NiLi7 (Fm-3m)

This crystal was modelled from NiAg7 (Fm-3m) by replacing Ag by Li.

The geometry is from r2SCAN (our DFT code, 500 eV cutoff) under symmetry constraints. Values from PBEsol (our DFT code), the machine-learned potential PET-OMat-S and LAK (VASP) follow a separate relaxation.

Computing times, on virtual CPUs of a shared AMD EPYC server
Method | k-points | One run
r2SCAN (our DFT code) | 8×8×8 | 17 s on 1 CPU
PBEsol (our DFT code) | 8×8×8 | 11 s on 1 CPU
LAK (VASP) | 8×8×8 | not given
MS-B86bl (VASP) | 8×8×8 | not given
HISS (our DFT code) | 7×7×7 | 27 s on 4 CPUs
HSE06 (our DFT code) | 7×7×7 | 25 s on 4 CPUs
PET-OMat-S | n/a | under 1 s on 1 CPU
PBEsol+DMFT (w2dynamics) | 12×12×12 | not given
One run is the wall time to compute the 8-atom cell from scratch, at fixed geometry with those k-points, plus any analysis of its bands, orbitals and charges, which differs between methods. DMFT's k-points and times are for primitive cells, which can have fewer atoms, and one run covers its bands and all the iterations of its loop.

The properties listed below are for a state with no moment on Ni. The density of states is a broadened average over interpolated bands, and can be 20% or more from the value at the Fermi level itself. A review of the runs doubts the density of states from HISS (our DFT code) and HSE06 (our DFT code), as a missing or small moment may come from starting with too little spin, or none.

The crystal is cubic (Fm-3m). Its primitive cell in extended XYZ format, in Å:
8
Lattice="0 4.0244 4.0244 4.0244 0 4.0244 4.0244 4.0244 0" pbc="T T T"
Ni 0 0 0
Li 4.024 4.024 4.024
Li 0 2.012 2.012
Li 2.012 4.024 2.012
Li 4.024 2.012 2.012
Li 2.012 0 2.012
Li 2.012 2.012 4.024
Li 2.012 2.012 0

At 0 K, PBEsol finds an imaginary vibration in a supercell of 64 atoms, which may only come from too few k-points, though PBEsol in the program Quantum ESPRESSO finds no imaginary vibration at the zone centre. In r2SCAN it is unstable against its elements.

Formation energy (eV/atom): r2SCAN gives 0.123, PBEsol gives 0.105, PET-OMat-S gives 0.069, LAK gives 0.117
Volume per atom (Å³): r2SCAN gives 16.29, PBEsol gives 15.81, PET-OMat-S gives 15.87, LAK gives 16.73
Bulk modulus (GPa): PBEsol gives 22, PET-OMat-S gives 27
Density of states at E_F (states/eV per atom): r2SCAN gives 0.40, PBEsol gives 0.44, LAK gives 0.41
Shear modulus (GPa): PBEsol gives 9, PET-OMat-S gives 8
Highest phonon at Γ (cm⁻¹): PBEsol gives 456, PET-OMat-S gives 471

It has no band gap in r2SCAN. It has none in HISS or HSE06 either. Dynamical mean-field theory (PBEsol+DMFT in w2dynamics; U = 8.5 eV and J = 0.93 eV on Ni d) describes the paramagnet at 600 K. Such results depend on U and J. The paramagnet is a Fermi liquid. It has a mass enhancement of 1.3 and no large unscreened d moment.